Monoclinic AgCu2AsSe3S from first principles

This crystal was modelled from AgCu2AsS4 (I-42m) by replacing 75% of the S by Se in an ordered pattern.

Structure relaxed by r2SCAN in the program VASP. Also run on that structure: the hybrid HSE06 (VASP). Relaxed separately: PBEsol (VASP).

Computing times, on virtual CPUs of a shared Intel Xeon server
Method | k-points | One run
r2SCAN (VASP) | 8×8×7 | not given
r2SCAN (GPAW) | 8×8×7 | 17 min on 8 CPUs
PBEsol (VASP) | 8×8×7 | not given
r2SCAN-L (VASP) | 8×8×7 | not given
r2SCAN0 (VASP) | 3×3×3 | not given
HSE06 (VASP) | 8×8×6 | not given
One run is the wall time to compute the 8-atom cell from scratch, at fixed geometry with those k-points, plus any analysis of its bands, orbitals and charges, which differs between methods. HSE06 (VASP) takes its exact exchange from every second k-point along each axis. Semilocal runs correct the energies, forces and stresses of r2SCAN0 (VASP) for a coarse k-mesh, and a single run's time leaves them out.

The formation energy's elemental references include the S8 molecule.

{"space_group": "Cm (No. 8)", "abc_angstrom": [8.107, 8.11, 6.653], "angles": [90, 126.84, 90], "sites": [["S", "2a", 0.4008, 0, 0.2628], ["Se", "4b", 0.3657, 0.2346, 0.7301], ["Se", "2a", 0.8662, 0, 0.2813], ["Cu", "4b", 0.4978, 0.2354, 0.4878], ["As", "2a", 0.4949, 0, 0.0039], ["Ag", "2a", 0.0111, 0, 0.0163]]}

Cu has 1 S at 2.26 and 3 Se at 2.41 to 2.42 Å; Ag has 1 S at 2.54 and 3 Se at 2.64 Å; As has 1 S at 2.26 and 3 Se at 2.40 to 2.41 Å.

At 0 K, the machine-learned potential MACE-MPA-0 finds no imaginary vibration in a supercell of 64 atoms.

Band gap (eV): r2SCAN gives 0.02, HSE06 gives 0.57, PBEsol gives 0.00
Formation energy (eV/atom): r2SCAN gives −0.192, PBEsol gives −0.120
Volume per atom (Å³): r2SCAN gives 21.88, PBEsol gives 21.39

The r2SCAN gap is so narrow that the bands may be crossed or inverted. r2SCAN0 typically makes a semiconductor's gap 0.7 eV too wide. The hybrid r2SCAN0 in the program VASP disagrees on the band gap, giving 1.34 eV.